Relaxed structures: SrAu5

The amount of Cs in SrAu5 was varied, by putting it in place of one Sr atom in cells of 36 and 24 atoms. In each cell the atoms and the lattice relaxed.

Cs substituting for Sr in SrAu5 (P6/mmm), 16.7% Cs, relaxed in r2SCAN (VASP):
{"group": "P6/mmm", "cell": {"a": 9.969, "c": 9.061}, "sites": [["Au", "6i", 0, 0.5, 0.255], ["Au", "6j", 0, 0.3409, 0], ["Au", "6k", 0, 0.3285, 0.5], ["Au", "12o", 0.1711, 0.3423, 0.2491], ["Cs", "1a", 0, 0, 0], ["Sr", "1b", 0, 0, 0.5], ["Sr", "2c", "1/3", "2/3", 0], ["Sr", "2d", "1/3", "2/3", 0.5]]}

Cs substituting for Sr in SrAu5 (P6/mmm), 16.7% Cs, relaxed in PBEsol (VASP):
{"group": "P6/mmm", "cell": {"a": 9.799, "c": 9.044}, "sites": [["Au", "6i", 0, 0.5, 0.254], ["Au", "6j", 0, 0.3399, 0], ["Au", "6k", 0, 0.3298, 0.5], ["Au", "12o", 0.1697, 0.3394, 0.2493], ["Cs", "1a", 0, 0, 0], ["Sr", "1b", 0, 0, 0.5], ["Sr", "2c", "1/3", "2/3", 0], ["Sr", "2d", "1/3", "2/3", 0.5]]}

Cs substituting for Sr in SrAu5 (P6/mmm), 25% Cs, relaxed in r2SCAN (VASP):
{"group": "Fmmm", "cell": {"a": 9.202, "b": 11.481, "c": 19.751}, "sites": [["Au", "8d", 0.25, 0, 0.25], ["Au", "8e", 0.25, 0.25, 0], ["Au", "8i", 0, 0, 0.1715], ["Au", "8i", 0, 0, 0.3349], ["Au", "16m", 0, 0.2391, 0.4155], ["Au", "32p", 0.2461, 0.1273, 0.1282], ["Cs", "4a", 0, 0, 0], ["Sr", "4b", 0, 0, 0.5], ["Sr", "8c", 0, 0.25, 0.25]]}

Cs substituting for Sr in SrAu5 (P6/mmm), 25% Cs, relaxed in PBEsol (VASP):
{"group": "Fmmm", "cell": {"a": 9.123, "b": 11.291, "c": 19.553}, "sites": [["Au", "8d", 0.25, 0, 0.25], ["Au", "8e", 0.25, 0.25, 0], ["Au", "8i", 0, 0, 0.1711], ["Au", "8i", 0, 0, 0.3343], ["Au", "16m", 0, 0.2414, 0.4156], ["Au", "32p", 0.2469, 0.1265, 0.1271], ["Cs", "4a", 0, 0, 0], ["Sr", "4b", 0, 0, 0.5], ["Sr", "8c", 0, 0.25, 0.25]]}
